Relaxed structures: Mg2GeO4

One point defect at a time was put into Mg2GeO4: O vacancy; Mg vacancy; Ge vacancy. The perfect cell has 28 atoms. Its lattice was held, and the atoms relaxed.

A neutral O vacancy in Mg2GeO4 (Fddd), 28-atom cell, relaxed in r2SCAN:
27
Lattice="-5.9955 0 0 0 -4.8008 -5.4018 0 -4.8008 5.4018" pbc="T T T"
Ge -2.85 -4.884 -5.126
O -5.597 -6.04 -3.637
O -0.477 -3.531 -3.489
Mg -1.484 -5.274 -2.757
Mg -4.515 -4.169 -2.767
Ge -4.588 -7.166 -2.723
O -2.565 -3.604 -1.979
O -3.662 -6.044 -1.767
O -0.961 -5.945 -0.943
O -1.963 -8.482 -0.782
O -4.993 -3.688 -0.837
O -3.819 -1.212 -0.823
Mg -2.887 -6.792 -0.092
Mg -3.03 -3.153 -0.111
Mg -5.691 -1.892 -0.129
Mg -5.938 -7.81 0.023
Ge -0.081 -4.78 0.034
O -4.059 -8.371 0.733
O -1.092 -3.536 0.78
O -5.271 -5.876 1.108
O -2.447 -6.006 1.755
O -3.538 -3.451 1.788
Ge -1.53 -7.171 2.707
Mg -4.276 -5.256 2.695
Mg -1.367 -4.231 2.779
O -5.5 -3.615 3.504
O -0.717 -6.062 3.767

A neutral O vacancy in Mg2GeO4 (Fddd), 28-atom cell, relaxed in PBEsol:
27
Lattice="-5.9904 0 0 0 -4.8096 -5.416 0 -4.8096 5.416" pbc="T T T"
Ge -2.839 -4.894 -5.137
O -5.597 -6.043 -3.641
O -0.482 -3.548 -3.509
Mg -4.52 -4.179 -2.78
Ge -4.576 -7.178 -2.732
Mg -1.505 -5.291 -2.746
O -2.559 -3.61 -1.978
O -3.633 -6.042 -1.788
O -0.962 -5.969 -0.938
O -1.961 -8.489 -0.785
O -4.984 -3.691 -0.847
O -3.811 -1.229 -0.817
Mg -2.913 -6.799 -0.074
Mg -3.027 -3.157 -0.11
Mg -5.698 -1.899 -0.119
Mg -5.953 -7.825 0.012
Ge -0.073 -4.795 0.033
O -4.06 -8.389 0.737
O -1.081 -3.532 0.781
O -5.233 -5.907 1.088
O -2.446 -6.002 1.766
O -3.516 -3.469 1.801
Ge -1.521 -7.179 2.713
Mg -4.3 -5.277 2.723
Mg -1.395 -4.223 2.771
O -5.497 -3.625 3.51
O -0.683 -6.055 3.757

A neutral Mg vacancy in Mg2GeO4 (Fddd), 28-atom cell, spin-polarized, relaxed in r2SCAN:
27
Lattice="-5.9955 0 0 0 -4.8008 -5.4018 0 -4.8008 5.4018" pbc="T T T"
Ge -3.049 -4.792 -5.342
O -0.935 -3.548 -3.881
O -5.586 -6.163 -3.581
Mg -1.499 -5.323 -2.701
Ge -1.499 -2.408 -2.701
O -3.407 -6.163 -1.821
O -2.062 -3.548 -1.521
O -2.149 -8.47 -0.982
O -0.969 -5.995 -0.824
O -5.019 -3.53 -0.799
O -4.048 -1.141 -0.805
Ge -5.944 -4.792 -0.06
Mg -3.196 -2.908 -0.084
Mg -0.064 -1.812 -0.082
Mg -5.797 -7.709 0.084
Mg -2.934 -6.613 0.082
O -3.974 -8.331 0.799
O -4.945 -5.942 0.805
O -2.029 -1.194 0.824
O -0.848 -3.669 0.982
O -3.537 -3.56 1.776
O -2.566 -6.01 1.976
Mg -4.497 -5.445 2.701
Mg -1.499 -4.307 2.701
Ge -4.497 -2.418 2.701
O -0.432 -6.01 3.426
O -5.456 -3.56 3.626

A neutral Mg vacancy in Mg2GeO4 (Fddd), 28-atom cell, spin-polarized, relaxed in PBEsol:
27
Lattice="-5.9904 0 0 0 -4.8096 -5.416 0 -4.8096 5.416" pbc="T T T"
Ge -3.037 -4.791 -5.36
O -0.95 -3.571 -3.895
O -5.591 -6.142 -3.584
Ge -4.493 -7.201 -2.708
Mg -1.498 -5.343 -2.708
Ge -1.498 -2.415 -2.708
O -3.394 -6.142 -1.832
O -2.045 -3.571 -1.521
O -2.123 -8.479 -0.979
O -0.961 -6.021 -0.831
O -5 -3.532 -0.795
O -4.035 -1.15 -0.813
Ge -5.948 -4.791 -0.056
Mg -3.169 -2.922 -0.069
Mg -0.07 -1.834 -0.063
Mg -5.816 -7.731 0.069
Mg -2.926 -6.644 0.063
O -3.986 -8.342 0.795
O -4.951 -5.96 0.813
O -2.034 -1.212 0.831
O -0.872 -3.669 0.979
O -3.541 -3.569 1.789
O -2.567 -6.021 1.971
Mg -4.493 -5.443 2.708
Mg -1.498 -4.314 2.708
O -0.428 -6.021 3.445
O -5.445 -3.569 3.627

A neutral Ge vacancy in Mg2GeO4 (Fddd), 28-atom cell, spin-polarized, relaxed in r2SCAN:
{"group": "C222", "cell": {"a": 9.602, "b": 10.804, "c": 5.996}, "sites": [["Ge", "2b", 0, 0.5, 0], ["Ge", "4k", 0.25, 0.25, 0.2391], ["Mg", "4e", 0.1891, 0, 0], ["Mg", "4f", 0.1948, 0.5, 0.5], ["Mg", "8l", 0.0549, 0.2428, 0.7465], ["O", "8l", 0.1203, 0.4168, 0.8368], ["O", "8l", 0.1236, 0.0633, 0.6703], ["O", "8l", 0.128, 0.1724, 0.0723], ["O", "8l", 0.1304, 0.328, 0.4105]]}

A neutral Ge vacancy in Mg2GeO4 (Fddd), 28-atom cell, spin-polarized, relaxed in PBEsol:
{"group": "C222", "cell": {"a": 9.619, "b": 10.832, "c": 5.99}, "sites": [["Ge", "2b", 0, 0.5, 0], ["Ge", "4k", 0.25, 0.25, 0.2379], ["Mg", "4e", 0.189, 0, 0], ["Mg", "4f", 0.1956, 0.5, 0.5], ["Mg", "8l", 0.0559, 0.2416, 0.7457], ["O", "8l", 0.1209, 0.4166, 0.8359], ["O", "8l", 0.1219, 0.0605, 0.6712], ["O", "8l", 0.1271, 0.1727, 0.0704], ["O", "8l", 0.1299, 0.3276, 0.4114]]}
